Crystal record: Rb2MgZnSTe2 (Cm)

This crystal was derived from K2Cd2STe2 (C2/m) by replacing 50% of the Cd by Zn in an ordered pattern, then replacing Cd by Mg, then replacing K by Rb.

Our DFT code relaxed the cell in r2SCAN, with our DFT code's soft PAW datasets, plane waves to 500 eV, Gaussian smearing of 0.02 eV. That geometry also served for the hybrid HSE06 (our DFT code). A copy was also relaxed with PBEsol (our DFT code).

Computing times, on virtual CPUs of a shared AMD EPYC server
Method | k-points | One run
r2SCAN (our DFT code) | 6×6×6 | 2.5 min on 1 CPU
PBEsol (our DFT code) | 6×6×6 | 93 s on 1 CPU
rSCAN (VASP) | 6×6×6 | not given
TASK (VASP) | 6×6×6 | not given
HSE06 (our DFT code) | 4×4×4 | 60 s on 2 CPUs
DSH+SOC (our DFT code) | 4×4×4 | 5.6 min on 6 CPUs
One run is the wall time to compute the 7-atom cell from scratch, at fixed geometry with those k-points, plus any analysis of its bands, orbitals and charges, which differs between methods. One run of DSH+SOC (our DFT code) leaves out the run for its permittivity.

Spin-orbit coupling is left out of the properties listed below, though the crystal holds Te. The formation energy's elemental references include the S8 molecule.

Property | Method and value
Band gap (eV) | r2SCAN gives 2.60, HSE06 gives 2.98, PBEsol gives 2.05
Formation energy (eV/atom) | r2SCAN gives −1.173, PBEsol gives −0.962
Volume per atom (Å³) | r2SCAN gives 32.84, PBEsol gives 31.84
Mean static permittivity | r2SCAN gives 8.8, PBEsol gives 9.5
Bulk modulus (GPa) | PBEsol gives 21
Harmonic-mean electron mass (m_e) | PBEsol gives 0.224

In r2SCAN the gap is direct; the valence edge is mainly Te p and S p.

At 0 K, r2SCAN finds no imaginary vibration at the zone centre.

The crystal is monoclinic (Cm). Its primitive cell in extended XYZ format, in Å:
7
Lattice="0 -4.4648 0 -7.0151 2.2324 0.1138 -2.6991 2.2324 -7.2955" pbc="T T T"
S -9.671 0 -7.165
Rb -6.402 0 -2.212
Rb -3.235 0 -4.938
Zn -7.429 0 -6.749
Mg -2.28 0 -0.443
Te -3.273 -2.232 -1.824
Te -6.567 2.232 -5.396